Relaxed structures: NbS2

The crystal structure of NbS2 at 8 GPa was changed from trigonal prismatic (2H) to R3m, octahedral (1T) or pyrite. The composition was held, and the atoms and the lattice relaxed at 8 GPa within each structure's symmetry.

NbS2 (R3m), at 8 GPa, relaxed in PBE+D3(BJ) (GPAW):
{"group": "R3m", "cell": {"a": 3.221, "c": 16.599}, "sites": [["Nb", "3a", 0, 0, 0.0003], ["S", "3a", 0, 0, 0.2396], ["S", "3a", 0, 0, 0.4288]]}

NbS2 (Pa-3), at 8 GPa, relaxed in PBE+D3(BJ) (GPAW):
{"group": "Pa-3", "cell": {"a": 5.913}, "sites": [["Nb", "4a", 0, 0, 0], ["S", "8c", 0.1401, 0.6401, 0.8599]]}
